Crystal record: ZrMoO5 (Pm)

The starting structure is that of Ta2O5 (P2/m), with Ta replaced by equal parts of Zr and Mo in one ordered arrangement.

How was it computed?
The geometry is from PBEsol (VASP, 520 eV cutoff) under symmetry constraints. Single-point runs followed with G0W0@PBE (VASP). Values from the machine-learned potential MACE-MPA-0 follow a separate relaxation.

Computing times, on virtual CPUs of a shared server
Method | k-points | One run
PBEsol (VASP) | 7×7×4 | not given
PBE0@PBE (GPAW) | 4×4×2 | 3 min on 2 CPUs
G0W0@PBE (VASP) | 3×3×2 | not given
MACE-MPA-0 | n/a | under 1 s on 1 CPU
One run is the wall time to compute the 7-atom cell from scratch, at fixed geometry with those k-points, plus any analysis of its bands, orbitals and charges, which differs between methods.

A machine-learned potential finds that this structure, once disturbed, distorts and gains at least 16 meV per atom. The G0W0@PBE k-mesh misses a band edge, which was reached by a step of 0.35 eV along the PBEsol bands.

Where are the atoms?
data_ZrMoO5
_symmetry_space_group_name_H-M 'Pm'
_symmetry_Int_Tables_number 6
_cell_length_a 3.922
_cell_length_b 3.763
_cell_length_c 6.477
_cell_angle_alpha 90
_cell_angle_beta 97.59
_cell_angle_gamma 90
loop_
_atom_site_label
_atom_site_fract_x
_atom_site_fract_y
_atom_site_fract_z
O1 0.7857 0.5 0.7173
O2 0.3052 0.5 0.2054
O3 0.2532 0 0.9106
O4 0.7972 0 0.1664
O5 0.3858 0 0.4906
Zr1 0.7118 0 0.7908
Mo1 0.2611 0 0.2189

What does the calculation predict?
Property | Method and value
Band gap (eV) | PBEsol gives 0.69, G0W0@PBE gives 1.90
Formation energy (eV/atom) | PBEsol gives −2.556
Volume per atom (Å³) | PBEsol gives 13.54, MACE-MPA-0 gives 14.60
Harmonic-mean hole mass (m_e) | PBEsol gives 1.89

In PBEsol the gap is indirect; the valence edge is mainly O p; the conduction edge is mainly Mo d and O p. The hybrid PBE0@PBE in the program GPAW disagrees on the band gap, giving 3.00 eV. TASK in the program GPAW has no result, as it didn't converge within the allowed steps.

What is known of its stability?
At 0 K, PBEsol finds it unstable, with imaginary vibration at the zone centre (down to 240i cm⁻¹).